Relaxed structures: HfZrTi2O8

In HfZrTi2O8, every Ti atom was replaced by Si, Ge or Nb. Each began in the structure of HfZrTi2O8, and the atoms and the lattice relaxed within its symmetry.

HfZrTi2O8 (Amm2), unstable to distortion according to a learned potential, relaxed in r2SCAN (VASP):
{"group": "Amm2", "cell": {"a": 3.489, "b": 6.966, "c": 10.357}, "sites": [["Hf", "2a", 0, 0, 0.9989], ["O", "2b", 0.5, 0, 0.1642], ["O", "2b", 0.5, 0, 0.4026], ["O", "2b", 0.5, 0, 0.6645], ["O", "2b", 0.5, 0, 0.9052], ["O", "4d", 0, 0.2475, 0.8357], ["O", "4d", 0, 0.2478, 0.0961], ["Ti", "4e", 0.5, 0.2493, 0.2501], ["Zr", "2a", 0, 0, 0.5007]]}

HfZrSi2O8 (Amm2), unstable to distortion according to a learned potential, relaxed in r2SCAN (VASP):
{"group": "Amm2", "cell": {"a": 3.606, "b": 6.001, "c": 12.346}, "sites": [["Hf", "2a", 0, 0, 0.9677], ["O", "2b", 0.5, 0, 0.2106], ["O", "2b", 0.5, 0, 0.4039], ["O", "2b", 0.5, 0, 0.7087], ["O", "2b", 0.5, 0, 0.9019], ["O", "4d", 0, 0.2432, 0.0674], ["O", "4d", 0, 0.2485, 0.8225], ["Si", "4e", 0.5, 0.2499, 0.2762], ["Zr", "2a", 0, 0, 0.475]]}

HfZrGe2O8 (Amm2), unstable to distortion according to a learned potential, relaxed in r2SCAN (VASP):
{"group": "Amm2", "cell": {"a": 3.56, "b": 6.586, "c": 10.928}, "sites": [["Ge", "4e", 0.5, 0.249, 0.2599], ["Hf", "2a", 0, 0, 0.99], ["O", "2b", 0.5, 0, 0.1766], ["O", "2b", 0.5, 0, 0.4076], ["O", "2b", 0.5, 0, 0.6752], ["O", "2b", 0.5, 0, 0.9078], ["O", "4d", 0, 0.246, 0.086], ["O", "4d", 0, 0.247, 0.8277], ["Zr", "2a", 0, 0, 0.4956]]}

HfZrNb2O8 (Amm2), relaxed in PBEsol (VASP):
{"group": "Amm2", "cell": {"a": 3.551, "b": 7.101, "c": 10.096}, "sites": [["Hf", "2a", 0, 0, 0.9991], ["Nb", "4e", 0.5, 0.2492, 0.25], ["O", "2b", 0.5, 0, 0.1496], ["O", "2b", 0.5, 0, 0.3939], ["O", "2b", 0.5, 0, 0.6512], ["O", "2b", 0.5, 0, 0.8965], ["O", "4d", 0, 0.2462, 0.8496], ["O", "4d", 0, 0.2485, 0.1048], ["Zr", "2a", 0, 0, 0.5008]]}

HfZrGe2O8 (Amm2), held on the lattice of HfZrTi2O8, relaxed in r2SCAN (VASP):
{"group": "Amm2", "cell": {"a": 3.488, "b": 6.966, "c": 10.358}, "sites": [["Ge", "4e", 0.5, 0.2498, 0.2502], ["Hf", "2a", 0, 0, 0.9992], ["O", "2b", 0.5, 0, 0.1686], ["O", "2b", 0.5, 0, 0.4068], ["O", "2b", 0.5, 0, 0.6691], ["O", "2b", 0.5, 0, 0.9092], ["O", "4d", 0, 0.2474, 0.8312], ["O", "4d", 0, 0.248, 0.0919], ["Zr", "2a", 0, 0, 0.5005]]}
